Relaxed structures from a DFT study of interstitial Ni in CaF2 (Fm-3m)

They can include metastable forms and reference structures, such as a clean host or a free molecule. Learned potentials proposed many of the starting structures, and made any amorphous part.

A periodic cell (Ca39F78Ni, charge +1, atomic moments summing to 1 μB), relaxed in r2SCAN:
118
Lattice="-8.1575 5.4383 8.1575 -8.1575 -8.1575 5.4383 8.1575 5.4383 8.1575" pbc="T T T"
F -1.357 -1.366 1.361
Ca -2.704 -0.017 2.709
F -4.081 -4.105 4.076
F -4.069 -1.392 4.085
F -1.361 -1.368 4.085
F -1.317 1.338 4.06
F -4.039 1.351 4.082
F 1.382 1.36 4.073
Ca -5.439 -5.431 5.447
Ca -2.703 -2.744 5.442
Ca 0.025 -0.018 5.432
Ni -5.438 2.72 5.442
Ca -2.594 2.678 5.406
Ca 2.72 2.719 5.439
Ca -5.399 -0.127 5.471
F -4.243 3.916 6.639
F -6.793 -6.799 6.789
F -6.791 -4.072 6.793
F -4.08 -4.085 6.801
F -6.798 -1.367 6.815
F -4.059 -1.399 6.817
F -1.356 -1.36 6.795
F -4.082 1.325 6.796
F -1.341 1.345 6.794
F -6.777 1.382 6.822
F 1.36 1.361 6.791
F -6.837 4.085 6.795
F -1.414 4.076 6.804
F 1.333 4.076 6.799
F 4.058 4.077 6.806
Ca -8.134 -5.439 8.141
Ca -5.44 -2.737 8.183
Ca -8.167 -0.009 8.175
Ca -2.71 -0.015 8.17
Ca 0.007 2.713 8.161
Ca 2.717 5.421 8.159
Ca -5.469 2.691 8.288
F -9.507 -4.082 9.504
F -6.805 -4.083 9.526
F -4.078 -4.081 9.524
F -9.526 -1.37 9.521
F -6.803 -1.364 9.531
F -4.091 -1.355 9.524
F -1.364 -1.358 9.52
F -9.523 1.356 9.518
F -4.08 1.353 9.532
F -1.369 1.369 9.509
F 1.36 1.367 9.513
F -6.806 4.08 9.531
F -4.073 4.084 9.471
F -1.357 4.086 9.514
F 1.353 4.079 9.523
F 4.076 4.08 9.527
F -6.818 1.342 9.552
Ca -8.156 -2.716 10.881
Ca -2.744 -2.701 10.883
Ca -10.872 -0.002 10.874
Ca -5.443 -0.018 10.901
Ca -0.016 0.026 10.872
Ca -8.175 2.715 10.895
Ca -2.711 2.719 10.879
Ca 2.719 2.713 10.868
Ca -0.009 5.423 10.866
Ca -5.435 5.455 10.876
F -12.241 -1.408 12.236
F -9.522 -1.366 12.238
F -4.085 -1.358 12.248
F -1.358 -1.352 12.23
F -9.522 1.346 12.241
F -6.799 1.357 12.244
F -4.079 1.361 12.231
F -1.356 1.374 12.232
F 1.361 1.388 12.238
F -6.791 4.077 12.225
F -4.071 4.085 12.204
F -1.355 4.086 12.234
F 1.363 4.13 12.236
F -4.05 6.8 12.234
F -1.305 6.8 12.229
F -6.805 -1.367 12.269
F 1.526 6.964 12.4
Ca -10.869 -2.703 13.605
Ca -0.014 -2.702 13.607
Ca -8.166 0 13.593
Ca -2.701 0.003 13.579
Ca -5.433 2.736 13.573
Ca -0.005 2.721 13.598
Ca -2.72 5.434 13.592
Ca -0.125 8.198 13.628
F -12.23 -1.36 14.949
F -4.07 -1.361 14.943
F -6.796 1.366 14.942
F -4.058 1.377 14.923
F -6.788 4.073 14.948
F -4.073 4.082 14.942
F -4.071 6.801 14.946
F -9.521 -1.367 14.957
F -6.805 -1.365 15.002
F -1.36 -1.354 14.954
F -9.508 1.35 14.962
F -1.352 1.361 14.955
F -1.35 4.087 14.952
F -1.368 6.8 14.968
F -1.401 9.537 14.975
Ca -5.408 0.028 16.187
Ca -10.883 0.006 16.31
Ca -8.168 2.735 16.302
Ca -2.709 2.727 16.299
Ca -5.437 5.456 16.289
Ca -2.741 8.156 16.332
F -4.101 1.335 17.654
F -9.536 1.374 17.679
F -6.796 1.396 17.676
F -6.819 4.119 17.654
F -4.08 4.085 17.655
F -4.086 6.79 17.679
Ca -5.479 2.847 19.001
F -6.808 4.11 20.388

A periodic cell (Ca20F40Ni, charge +1, atomic moments summing to 1 μB), relaxed in r2SCAN:
61
Lattice="-2.7192 5.4383 8.1575 8.1575 5.4383 2.7192 -8.1575 5.4383 -2.7192" pbc="T T T"
F -6.777 6.776 -1.364
Ca -2.692 2.716 -0.036
Ca -5.39 5.432 -0.02
Ca -2.692 8.156 -0.032
F -4.057 4.066 1.331
F -1.35 4.096 1.311
F 1.382 4.083 1.301
F -4.047 6.802 1.333
F -1.339 6.776 1.3
F 1.391 6.778 1.297
F -6.727 6.879 1.282
F -4.038 9.531 1.312
F -1.325 9.506 1.332
F 1.393 9.517 1.354
Ca 0.015 2.781 2.635
Ca 0.029 8.096 2.582
Ca -2.707 5.442 2.686
Ca 2.75 5.438 2.671
Ca -5.367 8.214 2.672
Ca -2.678 10.873 2.659
F -1.342 4.105 4.048
F 1.382 4.104 4.035
F -4.084 6.779 4.041
F -1.34 6.817 4.034
F 1.397 6.814 4.034
F 4.13 6.777 4.037
F 6.834 6.805 4.037
F -6.759 9.53 4.041
F -4.022 9.521 4.039
F -1.313 9.476 4.049
F -1.372 12.321 3.993
F -9.487 9.536 4.057
F 1.386 9.469 4.066
F -4.022 12.215 4.051
Ca 0.027 5.447 5.408
Ca -2.794 8.091 5.402
Ca 2.849 8.094 5.409
Ni 0.027 8.914 5.413
Ca -5.401 10.874 5.404
Ca 0.025 11.332 5.39
Ca -2.737 13.655 5.416
F -4.076 6.774 6.771
F -1.342 6.81 6.772
F 1.396 6.803 6.775
F 1.376 9.447 6.774
F -6.757 9.53 6.777
F -4.047 9.505 6.754
F -1.336 9.457 6.755
F 4.08 9.522 6.77
F -6.762 12.211 6.792
F -4.057 12.241 6.755
F -1.377 12.308 6.793
F 1.423 12.302 6.803
Ca -2.692 5.438 8.137
Ca -2.712 10.871 8.108
Ca 2.731 10.868 8.147
Ca 0.024 8.091 8.23
Ca 0.039 13.648 8.165
F 1.379 9.504 9.482
F 4.093 9.528 9.5
F 1.378 12.242 9.486

A periodic cell (Ca39F78Ni, charge +3, atomic moments summing to 2.9 μB), relaxed in r2SCAN:
118
Lattice="-8.1575 5.4383 8.1575 -8.1575 -8.1575 5.4383 8.1575 5.4383 8.1575" pbc="T T T"
Ca -0.006 -0.013 0.044
F -1.396 -1.351 1.366
Ca -2.698 0.027 2.725
F -4.159 -4.108 4.106
F -1.356 -1.376 4.069
F -4.04 -1.341 4.094
F -4.087 1.362 4.054
F -1.355 1.356 4.098
F 1.35 1.355 4.096
Ca -2.701 -2.75 5.447
Ca -0.003 -0.056 5.409
Ca -5.425 0.035 5.447
Ca -2.75 2.714 5.395
Ca 2.728 2.729 5.412
Ca -5.37 -5.51 5.514
F -6.766 -4.096 6.722
F -6.79 -6.801 6.819
F -4.065 -4.104 6.813
F -4.102 -1.389 6.765
F -1.37 -1.398 6.788
F -6.788 -1.324 6.824
F -1.394 1.312 6.811
F 1.371 1.323 6.798
F -6.813 1.382 6.777
F -4.088 1.355 6.783
F -6.808 4.128 6.796
F -4.078 4.068 6.779
F -1.379 4.087 6.771
F 1.38 4.103 6.828
F 4.079 4.089 6.78
Ca -0.01 2.707 7.852
Ca -2.786 -0.078 8.079
Ca -5.473 2.729 8.116
Ca -8.159 -5.454 8.17
Ca -5.427 -2.731 8.165
Ca -8.169 0.054 8.162
F -9.523 -4.076 9.482
F -6.805 -4.081 9.505
F -4.078 -4.09 9.508
F -6.813 -1.355 9.487
F -4.091 -1.374 9.497
F -1.387 -1.351 9.475
F -9.527 -1.348 9.463
F -4.058 1.324 9.466
F -9.553 1.374 9.513
F -6.794 1.371 9.504
F -6.797 4.078 9.52
F -4.084 4.093 9.486
F 3.995 4.124 9.491
F 1.143 1.442 9.601
F -1.244 1.472 9.628
F -1.279 3.856 9.582
F 1.106 3.824 9.761
Ca -8.169 -2.689 10.818
Ca -5.474 -0.02 10.842
Ni -0.103 2.609 10.764
Ca -2.738 -2.744 10.853
Ca -0.009 -0.296 10.868
Ca -10.877 -0.014 10.854
Ca -8.166 2.713 10.871
Ca -3.016 2.709 10.859
Ca 2.931 2.765 10.916
Ca -5.463 5.449 10.893
Ca 0.045 5.649 10.909
F -1.277 1.444 12.014
F 1.108 1.621 11.986
F -1.105 3.826 11.97
F -12.235 -1.366 12.232
F -9.523 -1.372 12.203
F -6.801 -1.366 12.202
F -4.06 -1.336 12.198
F -9.552 1.344 12.223
F -4.085 1.338 12.244
F -6.802 1.351 12.218
F -6.768 4.061 12.234
F 1.361 4.087 12.223
F -4.091 6.803 12.244
F 1.371 6.847 12.244
F -1.38 -1.354 12.258
F -4.016 4.105 12.262
F -1.377 6.724 12.264
Ca -10.902 -2.705 13.54
Ca -5.375 -2.648 13.506
Ca -8.164 -0.013 13.546
Ca -2.743 -0.022 13.623
Ca -5.466 2.698 13.612
Ca -0.006 8.197 13.619
Ca -2.791 5.52 13.664
Ca 0.043 2.77 13.801
F -9.512 -1.439 14.94
F -6.764 -1.443 14.916
F -4.07 -1.348 14.935
F -9.509 1.3 14.942
F -6.804 1.304 14.938
F -4.07 1.367 14.942
F -1.354 1.372 14.89
F -1.384 4.128 14.865
F -12.209 -1.394 14.97
F -1.355 -1.339 14.961
F -6.808 4.051 14.954
F -4.094 4.085 14.952
F -4.109 6.82 14.98
F -1.384 6.836 14.962
F -1.363 9.549 14.957
Ca -10.878 -0.011 16.32
Ca -5.418 0.02 16.304
Ca -8.16 2.667 16.274
Ca -2.734 2.722 16.303
Ca -5.424 5.393 16.284
Ca -2.724 8.185 16.309
F -9.519 1.34 17.667
F -6.796 1.374 17.666
F -4.078 1.367 17.657
F -6.786 4.075 17.652
F -4.082 4.081 17.663
F -4.152 6.8 17.674
Ca -5.415 2.7 19.021
F -6.766 4.143 20.425

A periodic cell (Ca20F40Ni, charge +3, atomic moments summing to 2.9 μB), relaxed in r2SCAN:
61
Lattice="-2.7192 5.4383 8.1575 8.1575 5.4383 2.7192 -8.1575 5.4383 -2.7192" pbc="T T T"
F -6.797 6.822 -1.439
F -4.12 4.061 -1.314
F -4.102 6.788 -1.271
Ca -2.777 2.711 0.048
Ca -5.486 5.412 0.004
Ca 0.04 5.419 0.077
Ca -2.8 8.105 0.103
Ca -0.099 10.927 0.214
F -6.821 6.771 1.344
F -1.424 9.487 1.327
F 1.312 9.525 1.305
F -1.325 4.026 1.402
F -4.133 4.053 1.393
F 1.402 4.081 1.41
F 4.176 4.08 1.443
F -1.357 6.799 1.405
F 1.34 6.807 1.394
F 4.007 6.814 1.408
F -4.148 9.497 1.399
F -4.14 6.789 1.467
Ca -2.723 5.397 2.459
Ca 0.029 2.665 2.706
Ca -5.52 8.172 2.695
Ca 0.01 8.166 2.708
Ca -2.785 10.821 2.733
Ca 2.704 5.452 2.758
F -9.61 9.541 3.859
F 1.296 4.052 4.082
F 1.334 6.818 4.098
F 4.048 6.78 4.126
F -4.162 9.421 4.116
F -1.398 9.423 4.09
F -6.834 9.499 4.143
F 1.341 9.487 4.077
F -4.156 12.166 4.109
F -1.351 12.167 4.082
F -1.477 4.124 4.194
F -1.441 6.514 4.176
F 6.733 6.797 4.164
F -3.817 6.502 4.382
Ni -2.596 5.259 5.322
Ca 2.698 8.134 5.444
Ca 0.034 10.816 5.436
Ca 0.264 5.441 5.478
Ca -2.795 8.344 5.54
Ca -5.503 10.861 5.53
Ca -2.722 13.246 5.46
F -1.672 6.492 6.551
F 1.442 9.522 6.833
F -1.316 12.16 6.839
F 1.402 12.254 6.795
F 1.288 6.835 6.88
F -4.143 6.851 6.862
F -1.31 9.418 6.858
F 4.301 9.545 6.903
F -4.101 9.599 6.881
F -4.116 12.291 6.892
Ca 2.522 10.946 8.241
Ca -0.016 13.576 8.206
Ca 0.079 8.219 8.274
F 4.325 9.788 9.278

A periodic cell (Ca39F78Ni, charge +3, atomic moments summing to 2.9 μB), relaxed in r2SCAN:
118
Lattice="-8.1575 5.4383 8.1575 -8.1575 -8.1575 5.4383 8.1575 5.4383 8.1575" pbc="T T T"
F -1.348 -1.333 1.376
Ca -2.706 -0.018 2.775
F -4.071 -4.069 4.074
F -4.069 -1.365 4.094
F -1.313 -1.352 4.093
F -4.083 1.356 4.104
F -1.359 1.379 4.093
F 1.352 1.372 4.063
Ca -5.394 -5.463 5.412
Ca -2.702 -2.73 5.441
Ca -2.713 2.704 5.45
Ca 2.702 2.736 5.439
Ca -5.405 0.008 5.462
Ca -0.016 0.026 5.452
F -6.812 -6.776 6.768
F -6.776 -4.103 6.815
F -4.066 -4.092 6.793
F -4.106 -1.383 6.8
F -1.363 -1.382 6.796
F -6.857 -1.334 6.835
F -6.778 1.364 6.812
F -4.062 1.353 6.819
F -1.361 1.356 6.817
F 1.37 1.36 6.786
F -6.796 4.061 6.797
F -4.067 4.076 6.786
F -1.351 4.08 6.761
F 1.362 4.087 6.785
F 4.082 4.096 6.8
Ca -2.712 -0.063 8.13
Ca -5.439 2.726 8.134
Ca 0.036 2.714 8.117
Ca -8.131 5.405 8.143
Ca 2.7 5.418 8.15
Ca -8.13 -5.46 8.19
Ca -5.403 -2.743 8.184
Ca -8.075 0.083 8.238
F -9.528 -4.059 9.437
F -9.492 -1.309 9.429
F -6.804 -4.075 9.513
F -4.069 -4.142 9.506
F -6.777 -1.355 9.52
F -4.063 -1.395 9.527
F -1.346 -1.404 9.513
F -4.084 1.318 9.51
F -1.317 1.303 9.523
F -9.481 1.399 9.534
F 1.369 1.361 9.514
F -6.787 4.085 9.504
F -1.334 4.087 9.484
F 1.365 4.068 9.508
F 4.095 4.13 9.521
F -6.757 1.38 9.554
F -4.091 4.103 9.557
Ca -2.698 2.697 10.556
Ca -2.709 -2.781 10.841
Ca 0.069 -0.08 10.809
Ca 2.763 2.728 10.844
Ca 0.029 5.446 10.828
Ca -5.5 5.51 10.794
Ca -8.139 -2.718 10.866
Ca -5.444 -0.047 10.854
Ca -10.857 0.055 10.89
Ca -8.138 2.745 10.883
F -12.216 -1.358 12.219
F -6.791 -1.356 12.234
F -4.086 -1.372 12.216
F -1.325 -1.374 12.203
F -9.497 -1.344 12.182
F 1.36 1.319 12.194
F -9.465 1.372 12.245
F -6.7 4.125 12.224
F 1.38 4.093 12.209
F -4.116 6.702 12.213
F -1.37 6.694 12.231
F -6.699 1.367 12.251
F -3.819 1.415 12.299
F -1.432 1.432 12.319
F -1.411 3.812 12.286
F 1.331 6.757 12.26
F -3.796 3.797 12.506
Ni -2.563 2.566 13.444
Ca -10.857 -2.687 13.54
Ca -2.699 -0.316 13.59
Ca -8.144 -0.013 13.586
Ca 0.324 2.706 13.581
Ca 0.001 8.135 13.61
Ca -5.634 2.78 13.662
Ca -2.78 5.636 13.654
F -1.41 1.42 14.705
F -3.795 1.645 14.682
F -1.632 3.802 14.67
F -12.228 -1.37 14.93
F -9.502 -1.377 14.933
F -9.475 1.338 14.95
F -6.796 -1.371 14.96
F -1.332 -1.366 14.986
F -4.102 -1.294 14.998
F -6.7 1.332 14.999
F -6.85 4.099 14.982
F -4.115 4.125 14.991
F -1.339 6.707 14.996
F -4.087 6.863 14.976
F -1.354 9.485 14.955
Ca -10.866 -0.026 16.275
Ca -8.172 2.683 16.334
Ca -5.455 5.479 16.342
Ca -5.508 -0.079 16.401
Ca -2.708 8.194 16.35
Ca -2.775 2.788 16.515
F -4.113 1.345 17.597
F -9.522 1.285 17.67
F -6.813 1.327 17.699
F -6.775 4.046 17.656
F -4.089 4.117 17.726
F -4.056 6.82 17.67
Ca -5.45 2.704 19.049
F -6.782 4.061 20.383

A periodic cell (Ca20F40Ni, charge +3, atomic moments summing to 2.9 μB), relaxed in r2SCAN:
61
Lattice="-2.7192 5.4383 8.1575 8.1575 5.4383 2.7192 -8.1575 5.4383 -2.7192" pbc="T T T"
F -6.859 6.802 -1.355
Ca -5.484 5.483 -0.057
Ca -2.644 8.058 -0.111
Ca -2.727 2.715 -0.006
Ca -0.052 10.877 0.037
F -4.086 4.141 1.296
F -1.354 6.774 1.291
F -4.071 6.895 1.29
F -1.505 9.466 1.345
F -1.375 4.045 1.357
F 1.333 4.034 1.364
F 4.11 4.026 1.426
F 1.316 6.801 1.399
F 4.09 6.788 1.373
F -6.835 6.903 1.382
F 1.287 9.517 1.366
F -4.396 9.82 1.666
Ca 2.708 5.419 2.429
Ca -0.069 2.689 2.69
Ca -2.695 5.443 2.65
Ca -0.065 8.193 2.676
Ca -5.377 7.96 2.788
Ca -2.57 10.79 2.812
F -6.532 9.797 3.779
F -4.373 11.946 3.798
F -1.378 6.823 4.023
F -1.368 4.06 4.06
F 1.381 4.399 4.114
F -4.049 6.693 4.084
F 3.781 6.777 4.126
F 6.677 6.765 4.116
F -4.041 9.429 4.147
F -9.459 9.505 4.117
F -1.319 9.501 4.124
F 1.319 9.598 4.053
F -1.448 12.237 4.126
F 1.387 6.795 4.165
Ni 2.524 5.637 5.27
Ca -0.317 5.47 5.426
Ca 2.686 8.508 5.418
Ca -2.718 8.148 5.48
Ca -0.031 10.92 5.488
Ca -2.661 13.625 5.5
Ca -5.396 10.774 5.596
F 1.399 6.758 6.553
F -6.845 9.483 6.723
F -6.807 12.204 6.681
F -4.045 12.204 6.667
F -4.084 6.789 6.826
F -1.381 6.801 6.837
F 4.122 9.439 6.812
F -1.361 9.519 6.818
F -1.365 12.241 6.85
F -4.088 9.475 6.856
F 1.342 9.569 6.861
F 1.353 12.325 6.861
Ca -0.045 8.159 8.16
Ca -2.731 10.844 8.152
Ca 2.762 10.874 8.201
Ca -0.077 13.559 8.227
F 4.124 9.499 9.521

A periodic cell (Ca39F78Ni, charge +3, atomic moments summing to 2.9 μB), relaxed in r2SCAN:
118
Lattice="-8.1575 5.4383 8.1575 -8.1575 -8.1575 5.4383 8.1575 5.4383 8.1575" pbc="T T T"
F -1.368 -1.341 1.362
Ca -2.698 0.004 2.737
F -4.081 1.374 4.01
F -4.086 -4.083 4.128
F -4.079 -1.359 4.095
F -1.354 -1.338 4.086
F -1.347 1.37 4.084
F 1.379 1.462 4.1
Ca -5.446 -5.489 5.417
Ca -2.689 -2.708 5.412
Ca -5.443 0.04 5.37
Ca -0.009 0.019 5.442
Ca -2.751 2.696 5.41
Ca 2.79 2.525 5.519
F -6.805 1.365 6.748
F -6.795 -6.804 6.82
F -6.819 -4.107 6.785
F -1.364 -1.351 6.801
F -6.832 -1.321 6.774
F -4.063 -1.34 6.776
F -4.095 1.355 6.761
F -1.378 1.36 6.8
F -1.296 4.046 6.821
F -6.789 4.084 6.773
F -4.043 4.078 6.768
F -4.048 -4.117 6.866
F 1.338 1.462 6.851
F 4.136 4.027 6.862
Ca -5.456 -2.706 7.824
Ca -8.183 -5.463 8.131
Ca -2.712 0.024 8.105
Ca -8.222 0.068 8.076
Ca -5.445 2.756 8.093
Ca -0.084 2.636 8.243
Ca -8.134 5.425 8.184
Ca -2.75 5.415 8.167
Ca 2.793 5.372 8.349
F 1.344 4.038 9.419
F -9.537 -4.094 9.488
F -1.465 -1.378 9.527
F -9.526 -1.317 9.476
F -1.4 1.319 9.54
F -9.515 1.36 9.519
F -6.84 1.371 9.459
F -4.067 1.375 9.47
F -6.791 4.068 9.515
F -4.095 4.064 9.513
F -1.371 4.067 9.516
F -6.759 -3.791 9.558
F -6.739 -1.409 9.573
F -4.36 -1.4 9.553
F 1.329 1.342 9.555
F 4.098 4.058 9.584
F -4.374 -3.785 9.81
Ni -5.613 -2.538 10.699
Ca -5.459 0.339 10.848
Ca 0.004 5.428 10.847
Ca -2.526 -2.792 10.946
Ca -8.486 -2.701 10.857
Ca -10.917 0.034 10.885
Ca -0.018 -0.009 10.902
Ca -2.712 2.748 10.879
Ca 2.717 2.684 10.911
Ca -8.191 2.769 10.871
Ca -5.44 5.436 10.864
F -6.506 -3.781 11.941
F -4.368 -1.64 11.938
F -6.753 -1.393 11.955
F -12.246 -1.374 12.229
F -9.535 -1.332 12.248
F -9.52 1.373 12.221
F -6.819 1.403 12.243
F -1.366 1.373 12.239
F -6.803 4.126 12.241
F -4.086 4.092 12.232
F -1.359 4.083 12.215
F 1.36 4.079 12.196
F -1.336 6.774 12.2
F 1.367 6.803 12.158
F -4.041 6.888 12.222
F -1.465 -1.348 12.287
F -4.062 1.323 12.258
F 1.349 1.347 12.261
Ca -8.186 0.053 13.597
Ca -0.027 2.735 13.559
Ca -5.453 2.777 13.628
Ca -2.702 5.425 13.579
Ca 0.021 8.141 13.555
Ca -2.653 0.089 13.67
F -6.779 -1.356 14.834
F -12.227 -1.382 14.946
F -9.483 -1.382 14.909
F -4.037 -1.336 14.852
F -9.513 1.357 14.939
F -6.813 1.385 14.937
F -4.084 1.385 14.942
F -1.368 4.092 14.934
F -1.378 6.819 14.922
F -1.345 -1.342 14.967
F -1.345 1.395 14.978
F -6.811 4.134 14.966
F -4.095 4.096 14.956
F -4.059 6.74 14.994
F -1.295 9.49 14.973
Ca -10.797 -0.09 16.228
Ca -5.447 0.036 16.282
Ca -8.172 2.736 16.301
Ca -2.763 2.749 16.285
Ca -5.455 5.424 16.368
Ca -2.691 8.127 16.36
F -9.623 1.318 17.647
F -6.839 1.365 17.643
F -4.092 1.365 17.656
F -6.852 4.072 17.686
F -4.084 4.085 17.681
F -4.095 6.804 17.697
Ca -5.454 2.717 19.017
F -6.841 4.067 20.399

A periodic cell (Ca20F40Ni, charge +3, net moment 3 μB), relaxed in HSE06:
61
Lattice="-2.7192 5.4383 8.1575 8.1575 5.4383 2.7192 -8.1575 5.4383 -2.7192" pbc="T T T"
F -6.766 6.783 -1.32
Ca -2.719 2.718 -0.002
Ca -5.4 5.416 -0.043
Ca -0.038 5.418 0.036
Ca -2.719 8.157 -0.003
F -4.076 4.084 1.317
F -4.128 6.784 1.343
F 1.328 6.783 1.315
F -4.125 9.531 1.344
F 1.328 9.53 1.315
F -1.372 4.093 1.405
F 1.391 4.092 1.398
F -1.4 6.793 1.354
F -1.398 9.521 1.354
F -6.972 6.968 1.536
Ca 0.015 2.718 2.486
Ca -2.76 5.457 2.678
Ca 2.757 5.457 2.678
Ni -8.158 8.157 2.717
Ca -5.209 8.158 2.732
Ca -0.054 8.157 2.672
Ca -2.756 10.858 2.679
Ca 8.12 5.457 2.755
F -9.345 9.346 3.898
F -6.977 9.349 3.905
F 1.363 6.787 4.025
F 4.081 6.792 4.037
F 1.362 9.528 4.025
F -4.038 12.221 4.044
F -4.121 6.784 4.106
F -1.412 6.784 4.072
F 6.786 6.784 4.122
F -4.12 9.531 4.107
F -1.411 9.525 4.073
F -1.178 3.905 4.25
F -1.182 12.401 4.246
F 1.19 3.91 4.255
Ca 0.001 5.705 5.435
Ca 2.764 8.158 5.379
Ca 0 10.608 5.435
Ca -2.949 13.594 5.42
Ca -2.764 8.155 5.491
Ca -5.4 10.894 5.473
F -1.188 12.405 6.616
F 1.179 12.407 6.624
F -6.785 9.529 6.748
F -4.081 6.792 6.834
F -1.362 6.785 6.846
F 1.412 6.787 6.798
F -4.081 9.521 6.835
F -1.363 9.527 6.846
F 1.412 9.528 6.798
F 4.121 9.53 6.764
F -6.758 12.231 6.797
F -4.032 12.221 6.808
Ca 0.054 8.157 8.198
Ca 2.759 10.858 8.192
Ca -0.014 13.595 8.386
F 1.399 9.521 9.516
F 4.126 9.529 9.527
F 1.373 12.221 9.467

A periodic cell (Ca20F40Ni, charge +2, net moment 2 μB), relaxed in HSE06:
61
Lattice="-2.7192 5.4383 8.1575 8.1575 5.4383 2.7192 -8.1575 5.4383 -2.7192" pbc="T T T"
F -6.76 6.782 -1.419
Ca -2.721 2.719 -0.003
Ca -5.405 5.427 -0.015
Ca -0.019 5.433 0.028
Ca -2.718 8.157 -0.002
F -4.062 4.065 1.337
F -6.732 6.702 1.309
F 1.339 6.788 1.332
F -4.113 9.52 1.342
F -1.342 4.062 1.417
F 1.381 4.086 1.379
F -4.02 6.771 1.352
F -1.361 6.775 1.358
F -1.391 9.505 1.357
F 1.322 9.532 1.414
F -6.916 9.239 1.475
Ca 0.064 2.655 2.518
Ca -2.717 5.428 2.703
Ca 2.737 5.442 2.687
Ca 8.125 5.447 2.727
Ca -5.243 8.098 2.676
Ca -0.045 8.129 2.695
Ni -8.156 8.155 2.714
Ca -2.744 10.852 2.686
F -7.055 9.39 3.945
F 4.078 6.78 4.043
F 1.348 6.696 4.059
F -4.106 6.784 4.098
F -1.409 6.793 4.077
F 6.78 6.776 4.113
F 1.371 9.396 4.064
F -4.161 9.523 4.082
F -1.407 9.529 4.065
F -9.584 9.613 4.125
F -3.997 12.231 4.071
F -1.103 12.356 4.203
F -1.233 3.965 4.312
Ca 2.766 8.127 5.404
Ca 0.061 10.654 5.377
Ca -0.061 5.658 5.494
Ca -2.766 8.185 5.466
Ca -5.412 10.901 5.468
Ca -2.913 13.657 5.477
F 1.237 12.343 6.559
F -1.237 12.514 6.673
F -4.097 6.811 6.815
F 1.409 6.78 6.807
F -1.372 6.919 6.806
F -6.78 9.538 6.755
F -4.077 9.533 6.83
F 1.409 9.517 6.794
F 4.107 9.531 6.772
F -1.349 9.618 6.812
F -6.765 12.249 6.796
F -4.042 12.233 6.809
Ca 0.046 8.182 8.175
Ca 2.715 10.888 8.166
Ca -0.064 13.66 8.353
F 1.36 9.539 9.514
F 4.017 9.544 9.518
F 1.342 12.252 9.455

A periodic cell (Ca20F40Ni, charge +1, net moment 1 μB), relaxed in HSE06:
61
Lattice="-2.7192 5.4383 8.1575 8.1575 5.4383 2.7192 -8.1575 5.4383 -2.7192" pbc="T T T"
F -6.79 6.793 -1.386
Ca -2.719 2.718 -0.003
Ca -5.419 5.427 -0.012
Ca -2.719 8.157 -0.003
F -4.072 4.063 1.339
F -1.346 4.08 1.319
F -6.731 6.716 1.343
F -4.042 6.781 1.345
F -1.353 6.797 1.345
F 1.345 6.785 1.349
F 1.374 4.09 1.365
F 4.072 4.078 1.368
F 4.065 6.795 1.394
F -4.118 9.503 1.366
F -1.384 9.519 1.362
F 1.352 9.52 1.38
Ca 0.008 2.72 2.567
Ca -2.716 5.44 2.697
Ca 2.721 5.421 2.722
Ca 8.138 5.449 2.726
Ca -5.323 8.079 2.722
Ni -8.157 8.157 2.716
Ca -0.022 8.16 2.702
Ca -2.741 10.865 2.704
F -6.955 9.351 3.985
F 1.229 3.927 4.144
F -1.408 4.157 4.052
F 1.35 6.735 4.06
F -4.041 6.788 4.093
F 4.074 6.776 4.079
F 6.777 6.788 4.107
F -1.371 6.876 4.071
F 1.369 9.441 4.072
F -4.133 9.52 4.075
F -9.584 9.597 4.089
F -1.381 9.588 4.079
F -4.025 12.232 4.076
F -1.203 12.4 4.167
Ca -0.072 5.566 5.433
Ca 2.738 8.124 5.418
Ca 0.072 10.747 5.438
Ca -5.417 10.887 5.448
Ca -2.834 13.673 5.43
Ca -2.738 8.19 5.453
F -1.229 12.387 6.727
F 1.381 6.726 6.792
F -4.085 6.812 6.813
F -1.368 6.872 6.798
F 1.372 9.437 6.8
F -6.777 9.525 6.764
F -4.074 9.538 6.792
F 4.041 9.525 6.777
F -1.349 9.578 6.811
F -6.774 12.233 6.79
F -4.039 12.249 6.786
F 1.409 12.156 6.819
Ca -2.721 10.891 8.149
Ca 0.022 8.154 8.169
Ca 2.717 10.873 8.174
Ca -0.008 13.593 8.303
F 4.042 9.533 9.526

A periodic cell (Ca20F40Ni), relaxed in HSE06:
61
Lattice="-2.7192 5.4383 8.1575 8.1575 5.4383 2.7192 -8.1575 5.4383 -2.7192" pbc="T T T"
F -4.095 4.054 -1.296
F -4.131 6.755 -1.345
F -6.811 6.851 -1.321
Ca -5.455 5.42 0.043
Ca -0.044 5.471 -0.008
Ca -2.782 8.066 -0.039
Ca -0.001 0.102 0.09
Ca -2.74 2.697 0.058
F -4.219 9.354 1.232
F 1.31 4.113 1.348
F -1.352 9.38 1.286
F -4.105 4.038 1.419
F -1.385 4.049 1.394
F -4.066 6.735 1.392
F -1.392 6.744 1.364
F -6.73 6.765 1.355
F 1.326 6.815 1.417
F 4.047 6.79 1.353
F 1.332 9.545 1.432
Ca -2.822 10.545 2.43
Ca -0.004 2.778 2.741
Ca 2.652 5.434 2.693
Ca -5.508 8.092 2.737
Ca -0.013 8.146 2.743
Ca -2.748 5.413 2.772
F -4.501 11.924 3.804
F 4.065 6.698 3.968
F -4.105 9.37 4.013
F -1.363 9.568 4.012
F 1.309 4.096 4.103
F -4.115 6.734 4.113
F 1.347 6.807 4.106
F -1.387 6.869 4.095
F -6.812 9.508 4.105
F 1.328 9.51 4.117
Ni -2.756 12.238 4.106
F -1.396 4.232 4.194
F 6.791 6.723 4.166
F -9.443 9.69 4.256
F -1.009 12.551 4.399
Ca -2.757 8.193 5.436
Ca 2.67 8.178 5.446
Ca 0.006 5.513 5.473
Ca -5.501 10.826 5.468
Ca -0.016 10.866 5.482
Ca -2.681 13.937 5.776
F -4.111 6.861 6.846
F -1.438 6.871 6.816
F 1.326 9.535 6.811
F -4.119 9.557 6.815
F -1.398 9.568 6.79
F 1.306 12.236 6.821
F -4.138 12.321 6.762
F 1.223 6.841 6.856
F 4.018 9.475 6.915
F -1.41 12.347 6.959
Ca -0.05 8.186 8.166
Ca 2.669 10.9 8.184
Ca 0.003 13.611 8.236
F 1.322 9.499 9.496
F 4.006 9.664 9.642
